Sr2IrAl2 (C2/m)

This crystal was modelled from Sr2IrGa2 (C2/m) by replacing Ga by Al.

Method
Our DFT code relaxed the cell in r2SCAN, with our DFT code's soft PAW datasets, plane waves to 500 eV, Gaussian smearing of 0.1 eV. That geometry also served for PBEsol+SOC (our DFT code). A copy was also relaxed with the hybrid HSE06 (our DFT code) and PBEsol (GPAW).

Computing times, on virtual CPUs of a shared Intel Xeon server
Method | k-points | One run
r2SCAN (our DFT code) | 7×7×3 | 3.5 min on 2 CPUs
PBEsol (GPAW) | 7×7×3 | not given
PBEsol+SOC (our DFT code) | 7×7×3 | 4.6 min on 2 CPUs
r2SCAN+D3(BJ)-ATM+SOC (our DFT code) | 7×7×3 | 6.6 min on 2 CPUs
HSE06 (our DFT code) | 7×7×3 | 2.1 min on 8 CPUs
One run is the wall time to compute the 10-atom cell from scratch, at fixed geometry with those k-points, plus any analysis of its bands, orbitals and charges, which differs between methods.

HSE06 tends to make a metal's bands too wide and its moments too large, so a GGA is often nearer to measurement. The density of states is a broadened average over interpolated bands, and can be 20% or more from the value at the Fermi level itself.

Structure
data_Sr2IrAl2
_symmetry_space_group_name_H-M 'C2/m'
_symmetry_Int_Tables_number 12
_cell_length_a 12.083
_cell_length_b 4.313
_cell_length_c 11.463
_cell_angle_alpha 90
_cell_angle_beta 116.85
_cell_angle_gamma 90
loop_
_atom_site_label
_atom_site_fract_x
_atom_site_fract_y
_atom_site_fract_z
Al1 0.7086 0 0.0544
Al2 0.4991 0 0.3766
Sr1 0.0126 0 0.1623
Sr2 0.1992 0 0.6204
Ir1 0.2965 0 0.1676

Properties
Property | Method and value
Formation energy (eV/atom) | r2SCAN gives −0.470, HSE06 gives −0.445, PBEsol gives −0.373
Volume per atom (Å³) | r2SCAN gives 26.65, HSE06 gives 26.76, PBEsol gives 25.83
Density of states at E_F (states/eV per atom) | r2SCAN gives 0.59, HSE06 gives 0.50, PBEsol gives 0.63, PBEsol+SOC gives 0.65

It has no band gap in r2SCAN. It has none in HSE06 either. GAM in the program VASP disagrees on the formation energy, giving 0.196 eV/atom.

Stability
At 0 K, the machine-learned potential MACE-MPA-0 finds no imaginary vibration in a supercell of 40 atoms.